Relaxed structures: Li4MoCrO8

In Li4MoCrO8, one Li atom in 8 (site 1 of 3) was replaced by Mg or Zn. All runs used one cell of 28 atoms, in which the atoms and the lattice relaxed.

Mg substituting for Li (site 1 of 3) in Li4MoCrO8 (Amm2), 1 in 8, spin-polarized, relaxed in PBEsol (Quantum ESPRESSO):
28
Lattice="0 -5.8447 0 6.3225 0 0 0 0 8.5556" pbc="T T T"
Li 1.423 -2.922 0.013
Li 4.9 -2.922 0.013
O 0 -4.512 0.193
O 0 -1.332 0.193
Cr 0 0 1.218
Mg 3.161 0 1.473
O 1.73 -2.922 2.032
O 4.592 -2.922 2.032
O 1.385 0 2.21
O 4.938 0 2.21
Li 0 -2.922 2.87
Mo 3.161 -2.922 3.057
O 3.161 -4.336 4.133
O 3.161 -1.509 4.133
Li 1.482 0 4.261
Li 4.84 0 4.261
O 0 -4.237 4.484
O 0 -1.608 4.484
Cr 0 -2.922 5.503
Li 3.161 -2.922 5.758
O 1.709 0 6.272
O 4.614 0 6.272
O 1.357 -2.922 6.446
O 4.965 -2.922 6.446
Li 0 0 7.173
Mo 3.161 0 7.246
O 3.161 -4.486 8.42
O 3.161 -1.358 8.42

Zn substituting for Li (site 1 of 3) in Li4MoCrO8 (Amm2), 1 in 8, spin-polarized, relaxed in PBEsol (Quantum ESPRESSO):
28
Lattice="0 -5.8375 0 6.2738 0 0 0 0 8.5762" pbc="T T T"
Li 1.451 -2.919 0.031
Li 4.823 -2.919 0.031
O 0 -4.498 0.17
O 0 -1.339 0.17
Cr 0 0 1.172
Zn 3.137 0 1.522
O 1.699 -2.919 2.045
O 4.575 -2.919 2.045
O 1.39 0 2.202
O 4.884 0 2.202
Li 0 -2.919 2.884
Mo 3.137 -2.919 3.057
O 3.137 -4.317 4.158
O 3.137 -1.521 4.158
Li 1.534 0 4.266
Li 4.74 0 4.266
O 0 -4.231 4.503
O 0 -1.607 4.503
Cr 0 -2.919 5.513
Li 3.137 -2.919 5.748
O 1.701 0 6.301
O 4.572 0 6.301
O 1.345 -2.919 6.458
O 4.928 -2.919 6.458
Li 0 0 7.166
Mo 3.137 0 7.301
O 3.137 -4.439 8.43
O 3.137 -1.398 8.43
